Relaxed structures: Li2IrReO6

The amount of Zn in Li2IrReO6 was varied, by putting it in place of one Li atom in cells of 40 and 20 atoms. In each cell the atoms and the lattice relaxed.

Zn substituting for Li in Li2IrReO6 (R-3), 12.5% Zn, spin-polarized, relaxed in PBE (Quantum ESPRESSO):
{"group": "R3", "cell": {"a": 10.309, "c": 13.362}, "sites": [["Ir", "3a", 0, 0, 0.9965], ["Ir", "9b", 0.0025, 0.5008, 0.9988], ["Li", "3a", 0, 0, 0.2879], ["Li", "9b", 0.1659, 0.8323, 0.6062], ["Li", "9b", 0.1664, 0.8324, 0.0628], ["O", "9b", 0.0068, 0.8173, 0.7488], ["O", "9b", 0.0084, 0.3179, 0.7498], ["O", "9b", 0.0152, 0.8571, 0.4169], ["O", "9b", 0.0245, 0.1752, 0.9127], ["O", "9b", 0.0249, 0.6742, 0.9141], ["O", "9b", 0.1525, 0.4803, 0.9148], ["O", "9b", 0.1613, 0.0173, 0.5809], ["O", "9b", 0.1729, 0.1508, 0.0821], ["Re", "3a", 0, 0, 0.5014], ["Re", "9b", 0.1687, 0.341, 0.8337], ["Zn", "3a", 0, 0, 0.7491]]}

Zn substituting for Li in Li2IrReO6 (R-3), 25% Zn, relaxed in PBE (Quantum ESPRESSO):
20
Lattice="-5.1687 0 0 2.5843 -4.4762 0 -2.5843 -1.4921 8.9402" pbc="T T T"
Zn 0 -2.984 0.794
O -3.259 -2.909 1.082
O -1.02 -1.367 1.082
O -3.475 -0.199 1.082
Re -2.584 -1.492 2.303
O 0.67 -4.53 3.292
O -1.674 -2.791 3.292
O -4.165 -1.631 3.292
Li -2.584 -4.476 3.722
Ir 0 -2.984 4.423
O -1.017 -4.348 5.538
O -3.479 -3.183 5.538
O -5.841 -1.422 5.538
Li -2.584 -1.492 6.002
Re -2.584 -4.476 6.613
O -1.667 -5.767 7.736
O -4.161 -4.626 7.736
O -1.926 -3.037 7.736
Li -5.169 -2.984 8.194
Ir -2.584 -1.492 8.88
